Crystal record: FeSbAsS (P4/nmm)

FeSbAsS was derived from FeBiAsS (P4/nmm; itself made from LaFeAsO by substitution) by replacing Bi by Sb.

We optimised the atoms and lattice with plane-wave PBE in VASP, keeping the symmetry. We then ran r2SCAN (VASP) and LDA (GPAW) on the result.

Computing times, on virtual CPUs of a shared server
Method | k-points | One run
PBE (VASP) | 8×8×4 | not given
LDA (GPAW) | 8×8×4 | 29 min on 4 CPUs
r2SCAN (VASP) | 8×8×4 | not given
One run is the wall time to compute the 8-atom cell from scratch, at fixed geometry with those k-points, plus any analysis of its bands, orbitals and charges, which differs between methods.

A machine-learned potential finds that this structure, once disturbed, distorts and gains at least 137 meV per atom. The density of states is a broadened average over interpolated bands, and can be 20% or more from the value at the Fermi level itself. The formation energy's elemental references include the S8 molecule. Bulk FeSbAsS was computed with parallel spins. At its relaxed geometry under PBE, the lower of two antiparallel starts ends within 15 meV per magnetic atom, so the true order is left open.

Property | PBE | r2SCAN | LDA
Formation energy (eV/atom) | 0.170 | n/a | n/a
Spin moment per atom (μB) | 0.47 | 0.63 | 0.42
Volume per atom (Å³) | 20.24 | n/a | n/a
Density of states at E_F (states/eV per atom) | 0.63 | 0.40 | 0.76

It has no band gap in PBE, and the states at the Fermi level are mainly Fe d. The machine-learned potential SevenNet-l3i5 has no result, as it relaxes the crystal to another structure.

In PBE it is unstable against its elements.

{"space_group": "P4/nmm (No. 129, origin choice 1)", "abc_angstrom": [4.443, 4.443, 8.204], "angles": [90, 90, 90], "sites": [["S", "2a", 0, 0, 0], ["Fe", "2b", 0, 0, 0.5], ["As", "2c", 0, 0.5, 0.3863], ["Sb", "2c", 0.5, 0, 0.184]]}